Relaxed structures: LaIr2B2C

In LaIr2B2C, every Ir atom was replaced by Cu or Pd. Each began in the structure of LaIr2B2C, and the atoms and the lattice relaxed within its symmetry.

LaIr2B2C (I4/mmm), relaxed in WC (Quantum ESPRESSO):
{"group": "I4/mmm", "cell": {"a": 3.86, "c": 10.438}, "sites": [["B", "4e", 0, 0, 0.3549], ["C", "2b", 0, 0, 0.5], ["Ir", "4d", 0, 0.5, 0.25], ["La", "2a", 0, 0, 0]]}

LaIr2B2C (I4/mmm), relaxed in MS-PBEl (VASP):
{"group": "I4/mmm", "cell": {"a": 3.859, "c": 10.491}, "sites": [["B", "4e", 0, 0, 0.3558], ["C", "2b", 0, 0, 0.5], ["Ir", "4d", 0, 0.5, 0.25], ["La", "2a", 0, 0, 0]]}

LaCu2B2C (I4/mmm), relaxed in PBEsol (our DFT code) (doubtful: two programs disagree under PBEsol):
{"group": "I4/mmm", "cell": {"a": 3.713, "c": 10.565}, "sites": [["B", "4e", 0, 0, 0.361], ["C", "2b", 0, 0, 0.5], ["Cu", "4d", 0, 0.5, 0.25], ["La", "2a", 0, 0, 0]]}

LaCu2B2C (I4/mmm), relaxed in WC (Quantum ESPRESSO):
{"group": "I4/mmm", "cell": {"a": 3.716, "c": 10.588}, "sites": [["B", "4e", 0, 0, 0.3615], ["C", "2b", 0, 0, 0.5], ["Cu", "4d", 0, 0.5, 0.25], ["La", "2a", 0, 0, 0]]}

LaCu2B2C (I4/mmm), relaxed in MS-PBEl (VASP):
{"group": "I4/mmm", "cell": {"a": 3.732, "c": 10.777}, "sites": [["B", "4e", 0, 0, 0.3641], ["C", "2b", 0, 0, 0.5], ["Cu", "4d", 0, 0.5, 0.25], ["La", "2a", 0, 0, 0]]}

LaCu2B2C (I4/mmm), relaxed in r2SCAN+SOC (our DFT code):
{"group": "I4/mmm", "cell": {"a": 3.737, "c": 10.798}, "sites": [["B", "4e", 0, 0, 0.3645], ["C", "2b", 0, 0, 0.5], ["Cu", "4d", 0, 0.5, 0.25], ["La", "2a", 0, 0, 0]]}

LaPd2B2C (I4/mmm), relaxed in r2SCAN (our DFT code):
{"group": "I4/mmm", "cell": {"a": 3.959, "c": 10.3}, "sites": [["B", "4e", 0, 0, 0.3567], ["C", "2b", 0, 0, 0.5], ["La", "2a", 0, 0, 0], ["Pd", "4d", 0, 0.5, 0.25]]}

LaPd2B2C (I4/mmm), relaxed in PBEsol (our DFT code):
{"group": "I4/mmm", "cell": {"a": 3.909, "c": 10.294}, "sites": [["B", "4e", 0, 0, 0.3563], ["C", "2b", 0, 0, 0.5], ["La", "2a", 0, 0, 0], ["Pd", "4d", 0, 0.5, 0.25]]}

LaPd2B2C (I4/mmm), relaxed in WC (Quantum ESPRESSO):
{"group": "I4/mmm", "cell": {"a": 3.921, "c": 10.295}, "sites": [["B", "4e", 0, 0, 0.3565], ["C", "2b", 0, 0, 0.5], ["La", "2a", 0, 0, 0], ["Pd", "4d", 0, 0.5, 0.25]]}

LaPd2B2C (I4/mmm), relaxed in MS-PBEl (VASP):
{"group": "I4/mmm", "cell": {"a": 3.94, "c": 10.326}, "sites": [["B", "4e", 0, 0, 0.3569], ["C", "2b", 0, 0, 0.5], ["La", "2a", 0, 0, 0], ["Pd", "4d", 0, 0.5, 0.25]]}

LaPd2B2C (I4/mmm), relaxed in r2SCAN+SOC (our DFT code):
{"group": "I4/mmm", "cell": {"a": 3.955, "c": 10.313}, "sites": [["B", "4e", 0, 0, 0.3569], ["C", "2b", 0, 0, 0.5], ["La", "2a", 0, 0, 0], ["Pd", "4d", 0, 0.5, 0.25]]}

LaCu2B2C (I4/mmm), held on the lattice of LaIr2B2C, relaxed in r2SCAN (our DFT code):
{"group": "I4/mmm", "cell": {"a": 3.876, "c": 10.484}, "sites": [["B", "4e", 0, 0, 0.3605], ["C", "2b", 0, 0, 0.5], ["Cu", "4d", 0, 0.5, 0.25], ["La", "2a", 0, 0, 0]]}

LaCu2B2C (I4/mmm), held on the lattice of LaIr2B2C, relaxed in PBEsol (our DFT code):
{"group": "I4/mmm", "cell": {"a": 3.848, "c": 10.44}, "sites": [["B", "4e", 0, 0, 0.3589], ["C", "2b", 0, 0, 0.5], ["Cu", "4d", 0, 0.5, 0.25], ["La", "2a", 0, 0, 0]]}

LaCu2B2C (I4/mmm), held on the lattice of LaIr2B2C, relaxed in WC (Quantum ESPRESSO):
{"group": "I4/mmm", "cell": {"a": 3.86, "c": 10.438}, "sites": [["B", "4e", 0, 0, 0.3591], ["C", "2b", 0, 0, 0.5], ["Cu", "4d", 0, 0.5, 0.25], ["La", "2a", 0, 0, 0]]}

LaCu2B2C (I4/mmm), held on the lattice of LaIr2B2C, relaxed in MS-PBEl (VASP):
{"group": "I4/mmm", "cell": {"a": 3.859, "c": 10.491}, "sites": [["B", "4e", 0, 0, 0.3604], ["C", "2b", 0, 0, 0.5], ["Cu", "4d", 0, 0.5, 0.25], ["La", "2a", 0, 0, 0]]}

LaCu2B2C (I4/mmm), held on the lattice of LaIr2B2C, relaxed in r2SCAN+SOC (our DFT code):
{"group": "I4/mmm", "cell": {"a": 3.866, "c": 10.531}, "sites": [["B", "4e", 0, 0, 0.361], ["C", "2b", 0, 0, 0.5], ["Cu", "4d", 0, 0.5, 0.25], ["La", "2a", 0, 0, 0]]}
